Crystal record: AgCs2GaF6 (P-3m1)

This crystal was derived from LiTl2GaF6 (P-3m1) by replacing Li by Ag, then replacing Tl by Cs.

r2SCAN: meta-GGA DFT (our DFT code), gave the structure
HSE06: hybrid DFT (our DFT code), at the r2SCAN geometry
PBEsol: plane-wave DFT (our DFT code), relaxed for itself

Computing times, on virtual CPUs of a shared Intel Xeon server
Method | k-points | One run
r2SCAN (our DFT code) | 5×5×4 | 53 s on 1 CPU
PBEsol (our DFT code) | 5×5×4 | 34 s on 1 CPU
r2SCAN+SOC (our DFT code) | 5×5×4 | 73 s on 1 CPU
TASK (VASP) | 5×5×4 | not given
ωB97X (VASP) | 3×3×3 | not given
HSE06 (our DFT code) | 3×3×3 | 55 s on 1 CPU
HSE06+BSE (VASP) | 5×5×4 | not given
One run is the wall time to compute the 10-atom cell from scratch, at fixed geometry with those k-points, plus any analysis of its bands, orbitals and charges, which differs between methods. The time of a method with +BSE in its name includes its semilocal bands and screening, but not the run whose gap it borrows.

The crystal is trigonal (P-3m1). Its primitive cell in POSCAR format:
AgCs2GaF6
1.0
6.2562 0 0
-3.1281 5.418 0
0 0 6.0171
Ag F Ga Cs
1 6 1 2
Direct
0 0 0
0.1423 0.8577 0.6856
0.8577 0.1423 0.3144
0.1423 0.2845 0.6856
0.8577 0.7155 0.3144
0.7155 0.8577 0.6856
0.2845 0.1423 0.3144
0 0 0.5
0.3333 0.6667 0.2957
0.6667 0.3333 0.7043

Property | r2SCAN | HSE06 | PBEsol
Band gap (eV) | 3.75 | 5.15 | 3.07
Formation energy (eV/atom) | −2.652 | n/a | −2.407
Volume per atom (Å³) | 20.40 | n/a | 20.27
Mean static permittivity | 5.9 | n/a | 6.6
Bulk modulus (GPa) | n/a | n/a | 15
Harmonic-mean electron mass (m_e) | 0.588 | n/a | 0.570

In r2SCAN the gap is direct; the valence edge is mainly Ag d and F p; the conduction edge is mainly Cs s and Ag s. ωB97X typically makes a semiconductor's gap 4.2 eV too wide. The hybrid ωB97X in the program VASP disagrees on the band gap, giving 10.04 eV. TASK in the program VASP disagrees on the harmonic-mean electron mass, giving 0.774 m_e. Excitons were added by the Bethe-Salpeter equation (HSE06+BSE, in VASP), on PBEsol bands moved rigidly to the gap of HSE06. In tests, such excitons' binding energies lay up to 35% above those of published calculations. The ions are held still. In a polar crystal their screening weakens the real binding, at times severalfold if it is well under 1 eV. In HSE06+BSE, the lowest direct exciton's binding energy is 2.61 eV. The binding energy counts from the smallest direct gap, and that exciton is dark or weak.

At 0 K, r2SCAN finds no imaginary vibration at the zone centre.